Monoclinic RuCrO4 from first principles

The starting structure is that of NiWO4 (P2/c), with Ni replaced by Cr, and W replaced by Ru.

Method
VASP relaxed the atoms and the lattice in PBE+U, with PBE PAW potentials (O, Cr_pv, Ru_pv), a 520 eV cutoff, Gaussian smearing of 0.05 eV, U = 3.7 eV on Cr d and 5×4×3 k-points along the computed cell's own vectors. r2SCAN was run once at that geometry, with no U, from the same starting spins. Its potential for Cr has the 3p shell in the core. The spins are collinear and spin–orbit coupling is left out, so no moment has an orbital part. An atom's moment is the part within a sphere round it, so the atoms' moments needn't add up to the cell's. In a test, such moments on V to Ni lay typically 0.2 to 0.4 μB from measured ordered moments. In a test, a search of spin orders like the one below ended with antiparallel spins for three in four known antiferromagnets, and with parallel ones for seven in eight ferromagnets.

Computing times, on virtual CPUs of a shared server
Method | k-points | Work | Runs | Total CPU time
PBE+U (VASP) | 5×4×3 | 1 cell of 24 atoms, relaxed | 9 | 3.6 h
r2SCAN (VASP) | 5×4×3 | 1 cell of 24 atoms, fixed geometry | 1 | 68 min
A total includes any relaxation, mostly from another method's geometry, and further runs for band edges, spin states, other properties or references, whose cells and meshes can differ.

The relaxed crystal lies within 0.1 Å of the higher symmetry P2/c. In a test of crystals so near a higher symmetry, about one in twenty had stopped over 1 meV per atom short of its minimum. The PBE+U formation energy is against the pure elements, each relaxed by the same method but with no U on Cr. It includes the fitted corrections of Wang et al. (2021) that the Materials Project uses: −0.687 eV for each O and −1.999 eV for each Cr. In a test on known compounds, such values lay typically 0.05 eV per atom from measured enthalpies, and over 0.18 in one case of ten. It doesn't show whether the crystal is stable against other compounds.

Structure
The crystal is monoclinic (Pc). Its 24-atom cell in extended XYZ format, in Å:
24
Lattice="-0.0493 0 -5.0808 0 -5.6036 0 -8.9023 0 -0.1002" pbc="T T T"
O -7.779 -3.442 -4.704
O -5.65 -3.475 -3.04
O -5.625 -2.128 -0.499
O -7.754 -2.161 -2.163
O -7.926 -0.619 -4.803
O -5.496 -0.646 -2.975
O -7.902 -4.985 -2.263
O -5.471 -4.957 -0.435
O -3.328 -3.442 -4.654
O -1.199 -3.475 -2.99
O -1.174 -2.128 -0.449
O -3.303 -2.161 -2.113
O -3.475 -0.619 -4.753
O -1.045 -0.646 -2.925
O -3.45 -4.985 -2.213
O -1.02 -4.957 -0.385
Cr -6.693 -3.609 -1.356
Cr -6.718 -1.995 -3.897
Cr -2.242 -3.609 -1.306
Cr -2.267 -1.995 -3.847
Ru -8.939 -4.759 -3.921
Ru -8.915 -0.845 -1.38
Ru -4.488 -4.759 -3.87
Ru -4.463 -0.845 -1.33

Spin moments in μB, in the same order of atoms:
PBE+U: 0.12 −0.16 0.16 −0.12 −0.03 0.12 0.03 −0.12 −0.12 0.16 −0.16 0.12 0.03 −0.12 −0.03 0.12 2.87 −2.87 −2.87 2.87 1.54 −1.54 −1.54 1.54
r2SCAN: 0.14 −0.16 0.16 −0.14 −0.03 0.12 0.03 −0.12 −0.14 0.16 −0.16 0.14 0.03 −0.12 −0.03 0.12 2.74 −2.74 −2.74 2.74 1.77 −1.77 −1.77 1.77

Results
Property | Method and value
Net spin moment of the 24-atom cell | PBE+U gives 0.00 μB, r2SCAN gives 0.00 μB
Formation energy | PBE+U gives −1.785 eV/atom
Volume | PBE+U gives 10.56 Å³ per atom

In PBE+U the state given has antiparallel spins that cancel, and a gap at the computed k-points. Its spins started with sizes of 4 μB on Cr and 2 μB on Ru. The cell was doubled to hold this order. The crystal was first relaxed from a start with parallel spins, and two other patterns of signs were then tried at that geometry. The lower lay 88 meV per atom of Cr or Ru below the first state, so it was relaxed in its turn and is the one given. The first had parallel spins, with a net moment of 15.39 μB for this cell. An order that wasn't tried may lie lower. The relaxation kept the symmetry of the atoms and their starting spins. Any distortions of under 0.02 Å were then averaged out. The crystal started in the space group P2/c and ended in Pc. That change may belong to this one state at 0 K, and need not be seen in a sample.